Relaxed structures from a DFT study of Sb on Li's site in LiTaO3 (R3c)

They can include metastable forms and reference structures, such as a clean host or a free molecule. Learned potentials proposed many of the starting structures, and made any amorphous part.

A periodic cell (Li15O48SbTa16, charge +4), relaxed in HSE06:
80
Lattice="5.1374 -8.8982 0 -5.1374 -8.8982 0 -5.1374 -2.9661 -9.201" pbc="T T T"
Li -7.63 -16.266 -9.177
Li -2.644 -16.274 -9.18
Li -5.126 -11.951 -9.184
Sb 0.001 -11.865 -9.006
Ta -5.137 -14.83 -8.453
Ta -7.532 -10.31 -8.496
Ta -2.715 -10.267 -8.494
Ta -5.162 -6.118 -8.498
O -4.241 -19.572 -7.632
O -1.477 -11.684 -7.629
O -4.55 -4.333 -7.632
O -4.108 -16.133 -7.514
O -6.78 -15.065 -7.517
O -1.632 -15.046 -7.509
O -4.518 -13.281 -7.522
O -6.701 -11.686 -7.506
O -4.22 -10.573 -7.484
O -7.046 -8.851 -7.485
O -1.934 -8.854 -7.514
O -4.139 -7.267 -7.486
Li -5.131 -17.775 -6.95
Li -7.691 -13.359 -6.956
Li -2.586 -13.355 -6.951
Li -5.135 -8.898 -6.715
Ta -2.587 -16.311 -6.147
Ta -5.127 -11.887 -6.146
Ta -2.555 -7.399 -6.146
Ta 0.001 -11.866 -6.006
O -3.603 -17.634 -5.224
O -3.21 -14.785 -5.187
O -6.132 -13.183 -5.181
O -0.977 -13.212 -5.189
O -3.474 -12.1 -5.22
O -5.742 -10.34 -5.219
O -0.674 -10.34 -5.192
O -3.578 -8.702 -5.215
O -6.083 -7.643 -5.212
O -0.926 -7.618 -5.182
O -3.189 -5.854 -5.226
O -3.479 -3.139 -5.187
Li -5.135 -14.829 -4.67
Li -2.638 -10.369 -4.614
Li -7.655 -10.326 -4.617
Li -5.109 -5.999 -4.614
Ta -2.586 -13.404 -3.882
Ta -5.138 -8.899 -3.871
Ta -0.039 -8.856 -3.883
Ta -2.512 -4.437 -3.88
O -1.644 -18.027 -2.929
O -1.57 -14.654 -2.871
O -4.218 -13.554 -2.898
O 0.949 -13.541 -2.906
O -1.926 -11.843 -2.909
O -4.111 -10.203 -2.924
O 0.981 -10.204 -2.904
O -1.628 -9.105 -2.871
O -4.515 -7.354 -2.928
O 0.647 -7.364 -2.899
O -1.564 -5.772 -2.895
O -1.93 -2.927 -2.876
Li -2.519 -16.34 -2.334
Li -5.137 -11.812 -2.339
Li -2.612 -7.441 -2.34
Li 0 -11.864 -2.238
Ta -2.534 -10.501 -1.652
Ta 0.003 -5.936 -1.666
Ta 0.088 -14.745 -1.649
Ta 2.453 -10.353 -1.65
O -0.902 -16.269 -0.618
O -0.603 -13.316 -0.608
O -3.602 -11.684 -0.605
O 1.569 -11.66 -0.604
O -0.957 -10.609 -0.604
O -3.361 -8.874 -0.618
O 1.967 -8.826 -0.612
O -0.988 -7.274 -0.626
O -3.487 -6.175 -0.606
O 1.654 -6.117 -0.621
O -0.662 -4.404 -0.627
O -0.866 -1.549 -0.617

A periodic cell (Li15O48SbTa16, charge +3, net moment 1 μB), relaxed in HSE06:
80
Lattice="5.1374 -8.8982 0 -5.1374 -8.8982 0 -5.1374 -2.9661 -9.201" pbc="T T T"
Li -7.646 -16.268 -9.168
Li -2.634 -16.287 -9.171
Li -5.119 -11.936 -9.175
Sb 0.003 -11.865 -9.149
Ta -7.535 -10.323 -8.493
Ta -2.704 -10.263 -8.492
Ta -5.172 -6.111 -8.495
Ta -5.138 -14.83 -8.442
O -4.224 -19.576 -7.658
O -1.48 -11.668 -7.653
O -4.564 -4.345 -7.658
O -4.116 -16.141 -7.502
O -6.783 -15.055 -7.506
O -1.632 -15.059 -7.489
O -4.507 -13.284 -7.51
O -6.688 -11.679 -7.485
O -4.226 -10.571 -7.478
O -7.04 -8.844 -7.481
O -1.945 -8.847 -7.493
O -4.138 -7.274 -7.478
Li -5.129 -17.797 -6.961
Li -7.71 -13.35 -6.964
Li -2.568 -13.343 -6.962
Li -5.135 -8.899 -6.717
Ta -2.579 -16.317 -6.141
Ta -5.127 -11.878 -6.14
Ta 0.001 -11.867 -6.073
Ta -2.562 -7.405 -6.14
O -3.585 -17.649 -5.222
O -3.214 -14.786 -5.19
O -6.127 -13.186 -5.183
O -0.995 -13.195 -5.234
O -3.47 -12.077 -5.218
O -5.742 -10.341 -5.19
O -0.649 -10.332 -5.238
O -3.576 -8.702 -5.186
O -6.085 -7.643 -5.183
O -0.925 -7.613 -5.185
O -3.21 -5.862 -5.224
O -3.484 -3.164 -5.236
Li -5.134 -14.83 -4.66
Li -7.668 -10.361 -4.608
Li -2.601 -10.364 -4.605
Li -5.132 -5.971 -4.605
Ta -2.585 -13.383 -3.893
Ta -0.021 -8.869 -3.894
Ta -2.532 -4.447 -3.893
Ta -5.138 -8.899 -3.84
O -1.631 -18.024 -2.879
O -1.554 -14.636 -2.91
O -4.214 -13.545 -2.904
O 0.937 -13.528 -2.923
O -1.909 -11.837 -2.926
O -4.12 -10.194 -2.874
O 0.976 -10.22 -2.919
O -1.621 -9.128 -2.912
O -4.518 -7.365 -2.88
O 0.653 -7.371 -2.906
O -1.574 -5.773 -2.901
O -1.954 -2.922 -2.917
Li -2.511 -16.316 -2.306
Li -5.163 -11.817 -2.311
Li -2.596 -7.461 -2.311
Li 0 -11.864 -2.249
Ta 0.002 -5.936 -1.665
Ta 0.067 -14.729 -1.631
Ta -2.51 -10.491 -1.632
Ta 2.45 -10.381 -1.632
O -1.02 -16.081 -0.612
O -0.619 -13.283 -0.609
O -3.589 -11.677 -0.598
O 1.547 -11.692 -0.606
O -0.921 -10.61 -0.605
O -3.141 -8.865 -0.613
O 1.968 -8.841 -0.605
O -0.962 -7.259 -0.613
O -3.499 -6.167 -0.6
O 1.628 -6.104 -0.609
O -0.662 -4.431 -0.616
O -0.971 -1.744 -0.61

A periodic cell (Li15O48SbTa16, charge +2), relaxed in HSE06:
80
Lattice="5.1374 -8.8982 0 -5.1374 -8.8982 0 -5.1374 -2.9661 -9.201" pbc="T T T"
Li -7.664 -16.273 -9.159
Li -2.632 -16.298 -9.161
Li -5.121 -11.922 -9.161
Ta -7.556 -10.335 -8.478
Ta -2.69 -10.27 -8.478
Ta -5.181 -6.093 -8.479
Ta -5.145 -14.828 -8.431
O -4.577 -4.368 -7.65
O -4.205 -19.568 -7.649
O -1.507 -11.65 -7.641
O -4.125 -16.146 -7.492
O -1.637 -15.062 -7.465
O -6.793 -15.047 -7.495
O -4.505 -13.283 -7.498
O -6.689 -11.675 -7.461
O -4.24 -10.567 -7.472
O -7.035 -8.836 -7.477
O -1.955 -8.842 -7.471
O -4.145 -7.285 -7.471
Li -5.135 -17.81 -6.938
Li -7.731 -13.343 -6.941
Li -2.562 -13.322 -6.945
Li -5.141 -8.9 -6.735
Ta -2.579 -16.319 -6.135
Ta -5.135 -11.871 -6.134
Ta -0.006 -11.867 -6.125
Ta -2.574 -7.41 -6.135
O -1.017 -13.177 -5.259
O -0.632 -10.326 -5.265
O -3.495 -3.187 -5.264
O -3.578 -17.659 -5.217
O -3.221 -14.788 -5.187
O -6.13 -13.188 -5.182
O -3.473 -12.06 -5.213
O -5.747 -10.342 -5.165
O -3.58 -8.702 -5.161
O -6.093 -7.642 -5.158
O -0.929 -7.613 -5.186
O -3.23 -5.868 -5.218
Li -5.143 -14.832 -4.616
Li -0.025 -14.84 -4.586
Li -7.687 -10.397 -4.595
Li -2.566 -10.359 -4.598
Ta -2.593 -13.364 -3.894
Ta -0.011 -8.878 -3.895
Ta -2.555 -4.456 -3.894
Ta -5.144 -8.898 -3.821
O -1.977 -2.913 -2.951
O -1.544 -14.622 -2.943
O -4.216 -13.538 -2.904
O 0.923 -13.519 -2.927
O -1.904 -11.831 -2.93
O 0.968 -10.23 -2.924
O -1.626 -9.146 -2.945
O 0.648 -7.374 -2.911
O -1.585 -5.772 -2.904
O -1.628 -18.023 -2.84
O -4.133 -10.185 -2.832
O -4.528 -7.371 -2.844
Li -2.519 -16.298 -2.273
Li -2.587 -7.47 -2.279
Li -0.048 -2.925 -2.275
Li -0.004 -11.865 -2.242
Ta 0.034 -14.72 -1.609
Ta -2.496 -10.473 -1.611
Ta 2.449 -10.408 -1.611
Ta -0.005 -5.935 -1.64
O -1.123 -15.936 -0.617
O -0.634 -13.25 -0.609
O -3.59 -11.663 -0.588
O 1.518 -11.716 -0.606
O -0.895 -10.612 -0.602
O -2.974 -8.851 -0.618
O 1.971 -8.852 -0.595
O -0.943 -7.24 -0.59
O -3.519 -6.168 -0.59
O 1.596 -6.095 -0.59
O -0.665 -4.456 -0.598
O -1.053 -1.896 -0.614
Sb -5.136 -8.902 -0.073

A periodic cell (Li15O48SbTa16, charge +4), relaxed in DD-RSH-CAM:
80
Lattice="5.1374 -8.8982 0 -5.1374 -8.8982 0 -5.1374 -2.9661 -9.201" pbc="T T T"
Li -7.624 -16.267 -9.187
Li -2.646 -16.269 -9.19
Li -5.13 -11.955 -9.194
Sb 0.002 -11.864 -8.998
Ta -5.137 -14.83 -8.457
Ta -7.536 -10.308 -8.497
Ta -2.715 -10.272 -8.494
Ta -5.156 -6.116 -8.498
O -4.237 -19.586 -7.635
O -1.465 -11.675 -7.633
O -4.565 -4.328 -7.635
O -4.101 -16.114 -7.511
O -6.767 -15.081 -7.514
O -1.62 -15.061 -7.51
O -4.538 -13.285 -7.518
O -6.694 -11.669 -7.507
O -4.204 -10.591 -7.479
O -7.07 -8.856 -7.481
O -1.952 -8.856 -7.514
O -4.132 -7.244 -7.481
Li -5.135 -17.768 -6.963
Li -7.683 -13.36 -6.968
Li -2.59 -13.363 -6.964
Li -5.135 -8.899 -6.721
Ta -2.587 -16.313 -6.147
Ta -5.126 -11.886 -6.146
Ta -2.556 -7.398 -6.146
Ta 0.002 -11.865 -6.004
O -3.611 -17.614 -5.218
O -3.192 -14.788 -5.183
O -6.139 -13.166 -5.178
O -0.981 -13.194 -5.183
O -3.487 -12.116 -5.214
O -5.726 -10.34 -5.219
O -0.656 -10.345 -5.186
O -3.585 -8.688 -5.215
O -6.091 -7.657 -5.212
O -0.937 -7.633 -5.178
O -3.169 -5.856 -5.22
O -3.492 -3.151 -5.182
Li -5.135 -14.83 -4.686
Li -2.643 -10.371 -4.625
Li -7.654 -10.321 -4.628
Li -5.106 -6.003 -4.625
Ta -2.584 -13.408 -3.879
Ta -5.137 -8.899 -3.877
Ta -0.042 -8.857 -3.88
Ta -2.511 -4.433 -3.878
O -1.633 -18.036 -2.928
O -1.563 -14.644 -2.866
O -4.205 -13.573 -2.893
O 0.961 -13.559 -2.899
O -1.947 -11.844 -2.902
O -4.109 -10.189 -2.924
O 0.99 -10.184 -2.897
O -1.623 -9.117 -2.866
O -4.528 -7.359 -2.928
O 0.624 -7.366 -2.894
O -1.554 -5.752 -2.89
O -1.943 -2.927 -2.871
Li -2.522 -16.341 -2.351
Li -5.135 -11.814 -2.355
Li -2.611 -7.439 -2.356
Li 0 -11.865 -2.246
Ta 0.091 -14.75 -1.65
Ta -2.54 -10.499 -1.652
Ta 2.456 -10.349 -1.652
Ta 0.003 -5.935 -1.664
O -0.892 -16.27 -0.605
O -0.584 -13.322 -0.605
O -3.609 -11.671 -0.606
O 1.564 -11.64 -0.6
O -0.971 -10.623 -0.601
O -3.368 -8.882 -0.605
O 1.981 -8.827 -0.613
O -0.999 -7.257 -0.62
O -3.494 -6.187 -0.607
O 1.646 -6.135 -0.616
O -0.643 -4.401 -0.622
O -0.87 -1.539 -0.603

A periodic cell (Li15O48SbTa16, charge +3, net moment 1 μB), relaxed in DD-RSH-CAM:
80
Lattice="5.1374 -8.8982 0 -5.1374 -8.8982 0 -5.1374 -2.9661 -9.201" pbc="T T T"
Li -7.64 -16.266 -9.178
Li -2.639 -16.284 -9.181
Li -5.12 -11.942 -9.184
Sb 0.003 -11.864 -9.131
Ta -7.537 -10.324 -8.495
Ta -2.701 -10.266 -8.494
Ta -5.17 -6.108 -8.497
Ta -5.138 -14.83 -8.444
O -4.22 -19.59 -7.665
O -1.469 -11.657 -7.66
O -4.579 -4.34 -7.665
O -4.109 -16.123 -7.499
O -6.772 -15.07 -7.503
O -1.621 -15.075 -7.488
O -4.526 -13.287 -7.506
O -6.68 -11.661 -7.484
O -4.209 -10.589 -7.474
O -7.063 -8.85 -7.477
O -1.965 -8.848 -7.492
O -4.131 -7.251 -7.474
Li -5.134 -17.79 -6.972
Li -2.572 -13.351 -6.973
Li -7.701 -13.35 -6.975
Li -5.135 -8.9 -6.723
Ta -2.579 -16.318 -6.141
Ta -5.126 -11.876 -6.14
Ta 0.001 -11.866 -6.077
Ta -2.564 -7.404 -6.141
O -3.594 -17.63 -5.215
O -3.195 -14.789 -5.186
O -6.134 -13.169 -5.179
O -0.999 -13.177 -5.231
O -3.482 -12.094 -5.212
O -5.725 -10.342 -5.189
O -0.632 -10.337 -5.236
O -3.584 -8.687 -5.185
O -6.094 -7.657 -5.183
O -0.936 -7.628 -5.181
O -3.19 -5.863 -5.218
O -3.497 -3.176 -5.233
Li -5.135 -14.83 -4.678
Li -7.666 -10.358 -4.617
Li -2.604 -10.364 -4.614
Li -5.131 -5.974 -4.614
Ta -2.582 -13.385 -3.891
Ta -0.024 -8.871 -3.892
Ta -2.532 -4.443 -3.891
Ta -5.138 -8.899 -3.845
O -1.621 -18.036 -2.879
O -1.546 -14.624 -2.906
O -4.202 -13.563 -2.9
O 0.949 -13.544 -2.916
O -1.929 -11.839 -2.919
O -4.115 -10.18 -2.875
O 0.985 -10.201 -2.913
O -1.615 -9.141 -2.908
O -4.534 -7.368 -2.881
O 0.631 -7.373 -2.902
O -1.564 -5.753 -2.897
O -1.968 -2.921 -2.913
Li -2.508 -16.32 -2.316
Li 0 -11.864 -2.256
Li -5.162 -11.813 -2.322
Li -2.6 -7.463 -2.321
Ta 0.002 -5.936 -1.664
Ta 0.067 -14.733 -1.629
Ta -2.514 -10.488 -1.63
Ta 2.453 -10.379 -1.631
O -1.016 -16.072 -0.6
O -0.6 -13.287 -0.607
O -3.597 -11.663 -0.6
O 1.54 -11.672 -0.603
O -0.934 -10.625 -0.601
O -3.136 -8.872 -0.6
O 1.983 -8.841 -0.607
O -0.974 -7.243 -0.608
O -3.506 -6.18 -0.602
O 1.621 -6.122 -0.605
O -0.642 -4.428 -0.612
O -0.98 -1.744 -0.597

A periodic cell (Li15O48SbTa16, charge +2), relaxed in DD-RSH-CAM:
80
Lattice="5.1374 -8.8982 0 -5.1374 -8.8982 0 -5.1374 -2.9661 -9.201" pbc="T T T"
Li -7.657 -16.27 -9.169
Li -2.639 -16.295 -9.172
Li -5.122 -11.929 -9.171
Ta -7.553 -10.339 -8.485
Ta -2.688 -10.266 -8.486
Ta -5.186 -6.095 -8.486
Ta -5.145 -14.829 -8.433
O -4.202 -19.588 -7.657
O -4.595 -4.36 -7.66
O -1.49 -11.637 -7.65
O -4.118 -16.128 -7.488
O -6.782 -15.062 -7.492
O -1.627 -15.078 -7.463
O -4.524 -13.285 -7.495
O -6.681 -11.658 -7.459
O -4.224 -10.583 -7.469
O -7.058 -8.842 -7.474
O -1.975 -8.844 -7.468
O -4.138 -7.262 -7.468
Li -7.722 -13.344 -6.95
Li -2.566 -13.333 -6.955
Li -5.14 -17.804 -6.948
Li -5.141 -8.901 -6.741
Ta -2.578 -16.32 -6.136
Ta -5.134 -11.869 -6.134
Ta -0.006 -11.865 -6.122
Ta -2.575 -7.41 -6.136
O -1.02 -13.162 -5.255
O -0.618 -10.329 -5.26
O -3.506 -3.197 -5.259
O -3.587 -17.64 -5.211
O -3.202 -14.79 -5.184
O -6.138 -13.169 -5.177
O -3.484 -12.077 -5.208
O -5.731 -10.343 -5.165
O -3.587 -8.686 -5.16
O -6.102 -7.656 -5.159
O -0.941 -7.627 -5.181
O -3.21 -5.868 -5.214
Li -5.142 -14.832 -4.638
Li -0.024 -14.845 -4.594
Li -7.684 -10.394 -4.601
Li -2.572 -10.357 -4.604
Ta -2.592 -13.365 -3.893
Ta -0.011 -8.879 -3.893
Ta -2.556 -4.455 -3.892
Ta -5.144 -8.898 -3.823
O -1.538 -14.609 -2.939
O -4.206 -13.555 -2.902
O 0.934 -13.536 -2.919
O -1.924 -11.833 -2.923
O 0.976 -10.211 -2.916
O -1.617 -9.157 -2.94
O 0.629 -7.375 -2.907
O -1.576 -5.755 -2.901
O -1.993 -2.914 -2.946
O -1.621 -18.038 -2.846
O -4.123 -10.171 -2.838
O -4.545 -7.37 -2.849
Li -2.511 -16.304 -2.282
Li -2.596 -7.475 -2.287
Li -0.047 -2.918 -2.285
Li -0.004 -11.866 -2.247
Ta 0.03 -14.727 -1.605
Ta -2.499 -10.468 -1.607
Ta 2.456 -10.407 -1.607
Ta -0.004 -5.936 -1.646
O -1.128 -15.919 -0.609
O -0.614 -13.253 -0.606
O 1.511 -11.696 -0.602
O -3.599 -11.648 -0.589
O -0.906 -10.628 -0.599
O -2.961 -8.856 -0.609
O 1.988 -8.852 -0.595
O -0.953 -7.223 -0.587
O -3.528 -6.184 -0.59
O 1.586 -6.111 -0.586
O -0.646 -4.456 -0.596
O -1.063 -1.905 -0.605
Sb -5.137 -8.901 -0.031
